Relaxed structures: Al2PAs

One point defect at a time was put into Al2PAs: P vacancy; Al vacancy (next to 3 As and 1 P); As interstitial. The perfect cell has 52 atoms. Its lattice was held, and the atoms relaxed.

A neutral P vacancy in Al2PAs (R3m), 52-atom cell, spin-polarized, relaxed in LDA:
{"group": "R3", "cell": {"a": 14.098, "c": 19.16}, "sites": [["Al", "3a", 0, 0, 0.2275], ["Al", "3a", 0, 0, 0.6888], ["Al", "9b", 0.0235, 0.4369, 0.8578], ["Al", "9b", 0.0261, 0.4366, 0.3566], ["Al", "9b", 0.0497, 0.8741, 0.0293], ["Al", "9b", 0.0516, 0.8724, 0.5249], ["Al", "9b", 0.1022, 0.7439, 0.8626], ["Al", "9b", 0.1027, 0.7427, 0.3557], ["Al", "9b", 0.1772, 0.0498, 0.3478], ["Al", "9b", 0.1788, 0.051, 0.8623], ["As", "3a", 0, 0, 0.8164], ["As", "9b", 0.0259, 0.4357, 0.4838], ["As", "9b", 0.0474, 0.8771, 0.1583], ["As", "9b", 0.1032, 0.743, 0.483], ["As", "9b", 0.1764, 0.0506, 0.4763], ["P", "9b", 0.0225, 0.4353, 0.9811], ["P", "9b", 0.0514, 0.8724, 0.6484], ["P", "9b", 0.1009, 0.7455, 0.9861], ["P", "9b", 0.1788, 0.0507, 0.9858]]}

A neutral Al vacancy (next to 3 As and 1 P) in Al2PAs (R3m), 52-atom cell, spin-polarized, relaxed in LDA:
{"group": "R3", "cell": {"a": 14.098, "c": 19.16}, "sites": [["Al", "3a", 0, 0, 0.6892], ["Al", "9b", 0.0255, 0.4347, 0.3561], ["Al", "9b", 0.0336, 0.4447, 0.8605], ["Al", "9b", 0.0504, 0.8728, 0.0266], ["Al", "9b", 0.0536, 0.8733, 0.5275], ["Al", "9b", 0.1014, 0.743, 0.3561], ["Al", "9b", 0.1089, 0.7433, 0.8618], ["Al", "9b", 0.1753, 0.0502, 0.3544], ["Al", "9b", 0.1801, 0.0534, 0.8618], ["As", "3a", 0, 0, 0.8167], ["As", "9b", 0.0256, 0.4337, 0.4835], ["As", "9b", 0.0422, 0.8888, 0.1546], ["As", "9b", 0.0984, 0.7396, 0.4837], ["As", "9b", 0.1822, 0.0546, 0.4824], ["P", "3a", 0, 0, 0.3103], ["P", "9b", 0.0264, 0.4373, 0.9837], ["P", "9b", 0.0519, 0.872, 0.6506], ["P", "9b", 0.1033, 0.7453, 0.9851], ["P", "9b", 0.1792, 0.051, 0.9846]]}

A neutral As interstitial in Al2PAs (R3m), 52-atom cell, relaxed in LDA:
53
Lattice="-5.8652 -5.6438 6.3867 -1.9551 7.9013 6.3867 -7.8202 2.2575 -6.3867" pbc="T T T"
As -7.815 2.247 -4.003
Al -5.866 1.118 -3.152
Al -7.799 4.501 -3.152
Al -9.772 1.129 -3.146
P -11.705 -2.305 -0.798
P -5.878 1.114 -0.801
P -9.788 1.152 -0.793
P -1.909 1.154 -0.816
P -7.771 4.514 -0.805
P -9.885 7.901 -0.793
Al -5.85 3.345 -0.092
Al -9.692 3.393 -0.064
Al -11.686 -0.061 -0.047
Al -7.846 0.056 -0.03
Al -3.875 0.099 -0.044
Al -8.004 6.74 -0.018
As -5.798 3.446 2.325
As -9.772 -3.401 2.383
As -11.706 -0.016 2.386
As -7.787 0.007 2.415
As -3.896 0.017 2.39
As -9.757 3.393 2.39
As -1.941 3.358 2.397
As -11.737 6.769 2.394
As -7.842 6.758 2.405
Al -5.831 -1.152 3.219
Al -9.75 -1.136 3.215
Al -7.719 2.28 3.186
Al -11.693 2.214 3.302
Al -3.909 2.255 3.269
Al -9.791 5.655 3.284
Al -5.88 5.665 3.286
As -9.072 2.588 5.382
P -6.806 2.604 5.439
P -9.753 -1.268 5.555
P -5.807 -1.211 5.576
P -11.954 2.194 5.646
P -3.776 2.265 5.615
P -9.807 5.73 5.633
P -5.869 5.779 5.623
Al -11.709 4.469 6.343
Al -7.8 4.637 6.329
Al -7.768 -2.274 6.363
Al -5.572 0.952 6.433
Al -3.997 4.52 6.352
Al -10.185 0.82 6.468
As -9.77 1.1 8.821
As -5.826 1.085 8.833
As -7.806 4.488 8.752
Al -7.808 -0.041 9.633
Al -9.768 3.388 9.601
Al -5.855 3.369 9.622
Al -7.812 2.247 12.724
